Relaxed structures: Pb3F5Br

In Pb3F5Br at 4.5 GPa, every F atom was replaced by H or Cl. Each began in the structure of Pb3F5Br, and the atoms and the lattice relaxed at 4.5 GPa within its symmetry.

Pb3F5Br (Cmc21), at 4.5 GPa, relaxed in r2SCAN (VASP):
{"group": "Cmc2_1", "cell": {"a": 4.177, "b": 7.239, "c": 21.024}, "sites": [["Br", "4a", 0, 0.3337, 0.2464], ["F", "4a", 0, 0.0001, 0.3687], ["F", "4a", 0, 0.0002, 0.1231], ["F", "4a", 0, 0.3331, 0.5455], ["F", "4a", 0, 0.3333, 0.4121], ["F", "4a", 0, 0.3335, 0.9717], ["Pb", "4a", 0, 0.0003, 0.9913], ["Pb", "4a", 0, 0.3331, 0.8578], ["Pb", "4a", 0, 0.3331, 0.6534]]}

Pb3F5Br (Cmc21), at 4.5 GPa, relaxed in LDA (CP2K):
{"group": "Cmc2_1", "cell": {"a": 4.096, "b": 7.095, "c": 20.523}, "sites": [["Br", "4a", 0, 0.3334, 0.2467], ["F", "4a", 0, 0, 0.6226], ["F", "4a", 0, 0, 0.368], ["F", "4a", 0, 0.3333, 0.972], ["F", "4a", 0, 0.3333, 0.5453], ["F", "4a", 0, 0.3334, 0.412], ["Pb", "4a", 0, 0, 0.992], ["Pb", "4a", 0, 0.3333, 0.8576], ["Pb", "4a", 0, 0.3333, 0.6538]]}

Pb3H5Br (Cmc21), at 4.5 GPa, relaxed in r2SCAN (VASP):
{"group": "Cmc2_1", "cell": {"a": 3.948, "b": 7.051, "c": 20.489}, "sites": [["Br", "4a", 0, 0.3481, 0.2496], ["H", "4a", 0, 0.0062, 0.1203], ["H", "4a", 0, 0.0274, 0.3713], ["H", "4a", 0, 0.306, 0.9703], ["H", "4a", 0, 0.3669, 0.5421], ["H", "4a", 0, 0.3952, 0.4217], ["Pb", "4a", 0, 0.0308, 0.9911], ["Pb", "4a", 0, 0.3337, 0.6432], ["Pb", "4a", 0, 0.3685, 0.8603]]}

Pb3H5Br (Cmc21), at 4.5 GPa, relaxed in PBEsol (VASP):
{"group": "Cmc2_1", "cell": {"a": 3.856, "b": 6.78, "c": 20.419}, "sites": [["Br", "4a", 0, 0.3347, 0.2524], ["H", "4a", 0, 0.0025, 0.3662], ["H", "4a", 0, 0.0047, 0.6163], ["H", "4a", 0, 0.3272, 0.9758], ["H", "4a", 0, 0.3503, 0.5406], ["H", "4a", 0, 0.3683, 0.4229], ["Pb", "4a", 0, 0.0316, 0.9929], ["Pb", "4a", 0, 0.3358, 0.6421], ["Pb", "4a", 0, 0.3667, 0.8608]]}

Pb3H5Br (Cmc21), at 4.5 GPa, relaxed in LDA (CP2K):
{"group": "Cmc2_1", "cell": {"a": 3.833, "b": 6.815, "c": 20.01}, "sites": [["Br", "4a", 0, 0.3428, 0.2502], ["H", "4a", 0, 0.0015, 0.6196], ["H", "4a", 0, 0.0254, 0.3592], ["H", "4a", 0, 0.3158, 0.9739], ["H", "4a", 0, 0.3664, 0.5409], ["H", "4a", 0, 0.3846, 0.4224], ["Pb", "4a", 0, 0.0438, 0.9975], ["Pb", "4a", 0, 0.3314, 0.6434], ["Pb", "4a", 0, 0.3847, 0.8629]]}

Pb3Cl5Br (Cmc21), at 4.5 GPa, relaxed in r2SCAN (VASP):
{"group": "Cmc2_1", "cell": {"a": 4.842, "b": 8.397, "c": 22.587}, "sites": [["Br", "4a", 0, 0.3332, 0.2335], ["Cl", "4a", 0, 0.0003, 0.6354], ["Cl", "4a", 0, 0.0004, 0.3182], ["Cl", "4a", 0, 0.3332, 0.9795], ["Cl", "4a", 0, 0.3333, 0.5566], ["Cl", "4a", 0, 0.3338, 0.4032], ["Pb", "4a", 0, 0.0001, 0.0094], ["Pb", "4a", 0, 0.3326, 0.854], ["Pb", "4a", 0, 0.3337, 0.6801]]}

Pb3Cl5Br (Cmc21), at 4.5 GPa, relaxed in PBEsol (VASP):
{"group": "Cmc2_1", "cell": {"a": 4.814, "b": 8.351, "c": 21.821}, "sites": [["Br", "4a", 0, 0.3332, 0.2355], ["Cl", "4a", 0, 0.0004, 0.6362], ["Cl", "4a", 0, 0.0005, 0.3191], ["Cl", "4a", 0, 0.3332, 0.9801], ["Cl", "4a", 0, 0.3333, 0.5556], ["Cl", "4a", 0, 0.3339, 0.4034], ["Pb", "4a", 0, 0.0002, 0.0067], ["Pb", "4a", 0, 0.3325, 0.8522], ["Pb", "4a", 0, 0.3338, 0.6812]]}
